Relaxed structures: In3GaAsSb3

Biaxial strain was applied to In3GaAsSb3 in the (10-10) plane. Positive strain is tensile. Indices refer to the conventional cell of the ordered crystal (R3m). The atoms and the rest of the lattice relaxed, so that the only stress is the imposed one.

In3GaAsSb3 (R3m), relaxed in PBEsol (VASP):
{"group": "R3m", "cell": {"a": 4.465, "c": 43.808}, "sites": [["As", "3a", 0, 0, 0.9383], ["Ga", "3a", 0, 0, 0.749], ["In", "3a", 0, 0, 0.2535], ["In", "3a", 0, 0, 0.4988], ["In", "3a", 0, 0, 0.9984], ["Sb", "3a", 0, 0, 0.189], ["Sb", "3a", 0, 0, 0.4344], ["Sb", "3a", 0, 0, 0.6886]]}

In3GaAsSb3 (R3m), relaxed in BEEF-vdW (VASP):
{"group": "R3m", "cell": {"a": 4.576, "c": 44.892}, "sites": [["As", "3a", 0, 0, 0.9384], ["Ga", "3a", 0, 0, 0.7489], ["In", "3a", 0, 0, 0.2535], ["In", "3a", 0, 0, 0.4988], ["In", "3a", 0, 0, 0.9985], ["Sb", "3a", 0, 0, 0.1889], ["Sb", "3a", 0, 0, 0.4344], ["Sb", "3a", 0, 0, 0.6885]]}

In3GaAsSb3 (R3m), -1.6% biaxial strain in the (10-10) plane, relaxed in PBEsol (VASP):
{"group": "Cm", "cell": {"a": 7.835, "b": 4.393, "c": 14.58, "beta": 99.77}, "sites": [["As", "2a", 0.0603, 0, 0.1861], ["Ga", "2a", 0.2518, 0, 0.7521], ["In", "2a", 0.0027, 0, 0.0043], ["In", "2a", 0.0033, 0.5, 0.5032], ["In", "2a", 0.2469, 0.5, 0.2388], ["Sb", "2a", 0.0649, 0.5, 0.6975], ["Sb", "2a", 0.3097, 0, 0.9346], ["Sb", "2a", 0.3104, 0.5, 0.4334]]}

In3GaAsSb3 (R3m), -1.6% biaxial strain in the (10-10) plane, relaxed in BEEF-vdW (VASP):
{"group": "Cm", "cell": {"a": 8.022, "b": 4.503, "c": 14.941, "beta": 99.79}, "sites": [["As", "2a", 0.0607, 0, 0.1856], ["Ga", "2a", 0.2512, 0, 0.7524], ["In", "2a", 0.0027, 0, 0.004], ["In", "2a", 0.003, 0.5, 0.5031], ["In", "2a", 0.2472, 0.5, 0.2391], ["Sb", "2a", 0.0646, 0.5, 0.6974], ["Sb", "2a", 0.31, 0, 0.9347], ["Sb", "2a", 0.3106, 0.5, 0.4337]]}

In3GaAsSb3 (R3m), -0.8% biaxial strain in the (10-10) plane, relaxed in PBEsol (VASP):
{"group": "Cm", "cell": {"a": 7.785, "b": 4.428, "c": 14.705, "beta": 99.9}, "sites": [["As", "2a", 0.0611, 0, 0.1856], ["Ga", "2a", 0.2516, 0, 0.7525], ["In", "2a", 0.002, 0, 0.0045], ["In", "2a", 0.0023, 0.5, 0.5034], ["In", "2a", 0.2468, 0.5, 0.2393], ["Sb", "2a", 0.0654, 0.5, 0.6971], ["Sb", "2a", 0.3103, 0, 0.9344], ["Sb", "2a", 0.3106, 0.5, 0.4332]]}

In3GaAsSb3 (R3m), -0.8% biaxial strain in the (10-10) plane, relaxed in BEEF-vdW (VASP):
{"group": "Cm", "cell": {"a": 7.975, "b": 4.54, "c": 15.069, "beta": 99.91}, "sites": [["As", "2a", 0.0614, 0, 0.1852], ["Ga", "2a", 0.251, 0, 0.7529], ["In", "2a", 0.0021, 0.5, 0.5033], ["In", "2a", 0.0021, 0, 0.0043], ["In", "2a", 0.2472, 0.5, 0.2394], ["Sb", "2a", 0.0649, 0.5, 0.697], ["Sb", "2a", 0.3106, 0, 0.9346], ["Sb", "2a", 0.3107, 0.5, 0.4334]]}

In3GaAsSb3 (R3m), +0.8% biaxial strain in the (10-10) plane, relaxed in PBEsol (VASP):
{"group": "Cm", "cell": {"a": 7.683, "b": 4.5, "c": 14.953, "beta": 100.13}, "sites": [["As", "2a", 0.4377, 0.5, 0.8152], ["Ga", "2a", 0.2496, 0.5, 0.2468], ["In", "2a", 0.2537, 0, 0.7601], ["In", "2a", 0.4989, 0.5, 0.995], ["In", "2a", 0.4997, 0, 0.496], ["Sb", "2a", 0.1876, 0.5, 0.0661], ["Sb", "2a", 0.1886, 0, 0.5672], ["Sb", "2a", 0.4343, 0, 0.3035]]}

In3GaAsSb3 (R3m), +1.6% biaxial strain in the (10-10) plane, relaxed in PBEsol (VASP):
{"group": "Cm", "cell": {"a": 7.639, "b": 4.536, "c": 15.077, "beta": 100.25}, "sites": [["As", "2a", 0.4372, 0.5, 0.8155], ["Ga", "2a", 0.25, 0.5, 0.2465], ["In", "2a", 0.0004, 0.5, 0.4958], ["In", "2a", 0.254, 0, 0.7599], ["In", "2a", 0.4994, 0.5, 0.9948], ["Sb", "2a", 0.1869, 0.5, 0.0663], ["Sb", "2a", 0.1881, 0, 0.5674], ["Sb", "2a", 0.434, 0, 0.3037]]}

In3GaAsSb3 (R3m), +1.6% biaxial strain in the (10-10) plane, relaxed in BEEF-vdW (VASP):
{"group": "Cm", "cell": {"a": 7.838, "b": 4.65, "c": 15.448, "beta": 100.23}, "sites": [["As", "2a", 0.0625, 0, 0.1841], ["Ga", "2a", 0.2505, 0, 0.7537], ["In", "2a", 0.0005, 0, 0.005], ["In", "2a", 0.2462, 0.5, 0.2401], ["In", "2a", 0.4996, 0, 0.504], ["Sb", "2a", 0.0661, 0.5, 0.6963], ["Sb", "2a", 0.3118, 0.5, 0.4329], ["Sb", "2a", 0.313, 0, 0.9339]]}

In3GaAsSb3 (R3m), +1.6% biaxial strain in the (10-10) plane, relaxed in r2SCAN (VASP):
{"group": "Cm", "cell": {"a": 7.682, "b": 4.557, "c": 15.145, "beta": 100.23}, "sites": [["As", "2a", 0.0627, 0, 0.1841], ["Ga", "2a", 0.2505, 0, 0.7539], ["In", "2a", 0.0006, 0, 0.005], ["In", "2a", 0.2463, 0.5, 0.2401], ["In", "2a", 0.4994, 0, 0.504], ["Sb", "2a", 0.0661, 0.5, 0.6964], ["Sb", "2a", 0.3116, 0.5, 0.4327], ["Sb", "2a", 0.3129, 0, 0.9339]]}

In3GaAsSb3 (R3m), +1.6% biaxial strain in the (10-10) plane, other dimensions held, relaxed in PBEsol (VASP):
{"group": "Cm", "cell": {"a": 7.732, "b": 4.536, "c": 15.059, "beta": 99.86}, "sites": [["As", "2a", 0.4378, 0.5, 0.8155], ["Ga", "2a", 0.2495, 0.5, 0.2465], ["In", "2a", 0.2541, 0, 0.7601], ["In", "2a", 0.4994, 0.5, 0.9951], ["In", "2a", 0.4998, 0, 0.4961], ["Sb", "2a", 0.1874, 0.5, 0.066], ["Sb", "2a", 0.188, 0, 0.5671], ["Sb", "2a", 0.4339, 0, 0.3036]]}

In3GaAsSb3 (R3m), +1.6% biaxial strain in the (10-10) plane, other dimensions held, relaxed in BEEF-vdW (VASP):
{"group": "Cm", "cell": {"a": 7.927, "b": 4.65, "c": 15.431, "beta": 99.86}, "sites": [["As", "2a", 0.438, 0.5, 0.8158], ["Ga", "2a", 0.2494, 0.5, 0.2464], ["In", "2a", 0.2538, 0, 0.76], ["In", "2a", 0.4994, 0.5, 0.9953], ["In", "2a", 0.5, 0, 0.4964], ["Sb", "2a", 0.1873, 0.5, 0.0658], ["Sb", "2a", 0.1881, 0, 0.5668], ["Sb", "2a", 0.434, 0, 0.3036]]}
